Relaxed structures: La2AsSe

In La2AsSe, one Se atom in 8 was replaced by P, S or Te. All runs used one cell of 32 atoms, in which the atoms and the lattice relaxed.

P substituting for Se in La2AsSe (P4/mmm), 1 in 8, relaxed in r2SCAN:
{"group": "I4/mmm", "cell": {"a": 12.301, "c": 12.286}, "sites": [["As", "16n", 0, 0.2507, 0.2509], ["La", "4d", 0, 0.5, 0.25], ["La", "4e", 0, 0, 0.2439], ["La", "8f", 0.25, 0.25, 0.25], ["La", "8i", 0, 0.2426, 0], ["La", "8j", 0, 0.2495, 0.5], ["P", "2a", 0, 0, 0], ["Se", "2b", 0, 0, 0.5], ["Se", "4c", 0, 0.5, 0], ["Se", "8h", 0.2498, 0.2498, 0.5]]}

P substituting for Se in La2AsSe (P4/mmm), 1 in 8, relaxed in PBEsol:
{"group": "I4/mmm", "cell": {"a": 12.128, "c": 12.115}, "sites": [["As", "16n", 0, 0.2506, 0.2508], ["La", "4d", 0, 0.5, 0.25], ["La", "4e", 0, 0, 0.2444], ["La", "8f", 0.25, 0.25, 0.25], ["La", "8i", 0, 0.2434, 0], ["La", "8j", 0, 0.2496, 0.5], ["P", "2a", 0, 0, 0], ["Se", "2b", 0, 0, 0.5], ["Se", "4c", 0, 0.5, 0], ["Se", "8h", 0.2499, 0.2499, 0.5]]}

S substituting for Se in La2AsSe (P4/mmm), 1 in 8, relaxed in r2SCAN:
{"group": "I4/mmm", "cell": {"a": 12.28, "c": 12.259}, "sites": [["As", "16n", 0, 0.25, 0.2499], ["La", "4d", 0, 0.5, 0.25], ["La", "4e", 0, 0, 0.2459], ["La", "8f", 0.25, 0.25, 0.25], ["La", "8i", 0, 0.2452, 0], ["La", "8j", 0, 0.2497, 0.5], ["S", "2a", 0, 0, 0], ["Se", "2b", 0, 0, 0.5], ["Se", "4c", 0, 0.5, 0], ["Se", "8h", 0.2499, 0.2499, 0]]}

S substituting for Se in La2AsSe (P4/mmm), 1 in 8, relaxed in PBEsol:
{"group": "I4/mmm", "cell": {"a": 12.107, "c": 12.09}, "sites": [["As", "16n", 0, 0.25, 0.25], ["La", "4d", 0, 0.5, 0.25], ["La", "4e", 0, 0, 0.2457], ["La", "8f", 0.25, 0.25, 0.25], ["La", "8i", 0, 0.2452, 0], ["La", "8j", 0, 0.2497, 0.5], ["S", "2a", 0, 0, 0], ["Se", "2b", 0, 0, 0.5], ["Se", "4c", 0, 0.5, 0], ["Se", "8h", 0.2499, 0.2499, 0]]}

Te substituting for Se in La2AsSe (P4/mmm), 1 in 8, relaxed in r2SCAN:
{"group": "I4/mmm", "cell": {"a": 12.354, "c": 12.335}, "sites": [["As", "16n", 0, 0.2503, 0.2504], ["La", "4d", 0, 0.5, 0.25], ["La", "4e", 0, 0, 0.2564], ["La", "8f", 0.25, 0.25, 0.25], ["La", "8i", 0, 0.2568, 0], ["La", "8j", 0, 0.2504, 0.5], ["Se", "2b", 0, 0, 0.5], ["Se", "4c", 0, 0.5, 0], ["Se", "8h", 0.2497, 0.2497, 0.5], ["Te", "2a", 0, 0, 0]]}

Te substituting for Se in La2AsSe (P4/mmm), 1 in 8, relaxed in PBEsol:
{"group": "I4/mmm", "cell": {"a": 12.178, "c": 12.163}, "sites": [["As", "16n", 0, 0.2501, 0.2502], ["La", "4d", 0, 0.5, 0.25], ["La", "4e", 0, 0, 0.2564], ["La", "8f", 0.25, 0.25, 0.25], ["La", "8i", 0, 0.2568, 0], ["La", "8j", 0, 0.2504, 0.5], ["Se", "2b", 0, 0, 0.5], ["Se", "4c", 0, 0.5, 0], ["Se", "8h", 0.2497, 0.2497, 0.5], ["Te", "2a", 0, 0, 0]]}
